Relaxed structures: Y2O2Te

Biaxial strain was applied to Y2O2Te in the (110) plane. Positive strain is tensile. Indices refer to the conventional cell of the ordered crystal (I4/mmm). The atoms and the rest of the lattice relaxed, so that the only stress is the imposed one.

Y2O2Te (I4/mmm), relaxed in PBEsol (VASP):
{"group": "I4/mmm", "cell": {"a": 3.889, "c": 12.301}, "sites": [["O", "4d", 0, 0.5, 0.25], ["Te", "2a", 0, 0, 0], ["Y", "4e", 0, 0, 0.3376]]}

Y2O2Te (I4/mmm), -1.6% biaxial strain in the (110) plane, relaxed in PBEsol (VASP):
{"group": "Fmmm", "cell": {"a": 5.413, "b": 5.548, "c": 12.104}, "sites": [["O", "8f", 0.25, 0.25, 0.25], ["Te", "4a", 0, 0, 0], ["Y", "8i", 0, 0, 0.3386]]}

Y2O2Te (I4/mmm), -1.6% biaxial strain in the (110) plane, relaxed in r2SCAN (VASP):
{"group": "Fmmm", "cell": {"a": 5.463, "b": 5.599, "c": 12.26}, "sites": [["O", "8f", 0.25, 0.25, 0.25], ["Te", "4a", 0, 0, 0], ["Y", "8i", 0, 0, 0.3377]]}

Y2O2Te (I4/mmm), -0.8% biaxial strain in the (110) plane, relaxed in PBEsol (VASP):
{"group": "Fmmm", "cell": {"a": 5.457, "b": 5.524, "c": 12.203}, "sites": [["O", "8f", 0.25, 0.25, 0.25], ["Te", "4a", 0, 0, 0], ["Y", "8i", 0, 0, 0.3381]]}

Y2O2Te (I4/mmm), -0.8% biaxial strain in the (110) plane, relaxed in r2SCAN (VASP):
{"group": "Fmmm", "cell": {"a": 5.507, "b": 5.574, "c": 12.36}, "sites": [["O", "8f", 0.25, 0.25, 0.25], ["Te", "4a", 0, 0, 0], ["Y", "8i", 0, 0, 0.3373]]}

Y2O2Te (I4/mmm), +0.8% biaxial strain in the (110) plane, relaxed in PBEsol (VASP):
{"group": "Fmmm", "cell": {"a": 5.478, "b": 5.545, "c": 12.4}, "sites": [["O", "8f", 0.25, 0.25, 0.25], ["Te", "4a", 0, 0, 0], ["Y", "8i", 0, 0, 0.3371]]}

Y2O2Te (I4/mmm), +0.8% biaxial strain in the (110) plane, relaxed in r2SCAN (VASP):
{"group": "Fmmm", "cell": {"a": 5.528, "b": 5.596, "c": 12.559}, "sites": [["O", "8f", 0.25, 0.25, 0.25], ["Te", "4a", 0, 0, 0], ["Y", "8i", 0, 0, 0.3363]]}

Y2O2Te (I4/mmm), +1.6% biaxial strain in the (110) plane, relaxed in PBEsol (VASP):
{"group": "Fmmm", "cell": {"a": 5.456, "b": 5.589, "c": 12.498}, "sites": [["O", "8f", 0.25, 0.25, 0.25], ["Te", "4a", 0, 0, 0], ["Y", "8i", 0, 0, 0.3366]]}

Y2O2Te (I4/mmm), +1.6% biaxial strain in the (110) plane, relaxed in r2SCAN (VASP):
{"group": "Fmmm", "cell": {"a": 5.506, "b": 5.64, "c": 12.659}, "sites": [["O", "8f", 0.25, 0.25, 0.25], ["Te", "4a", 0, 0, 0], ["Y", "8i", 0, 0, 0.3358]]}

Y2O2Te (I4/mmm), +1.6% biaxial strain in the (110) plane, other dimensions held, relaxed in PBEsol (VASP):
{"group": "Fmmm", "cell": {"a": 5.501, "b": 5.589, "c": 12.498}, "sites": [["O", "8f", 0.25, 0.25, 0.25], ["Te", "4a", 0, 0, 0], ["Y", "8i", 0, 0, 0.3361]]}

Y2O2Te (I4/mmm), +1.6% biaxial strain in the (110) plane, other dimensions held, relaxed in r2SCAN (VASP):
{"group": "Fmmm", "cell": {"a": 5.551, "b": 5.64, "c": 12.659}, "sites": [["O", "8f", 0.25, 0.25, 0.25], ["Te", "4a", 0, 0, 0], ["Y", "8i", 0, 0, 0.3353]]}
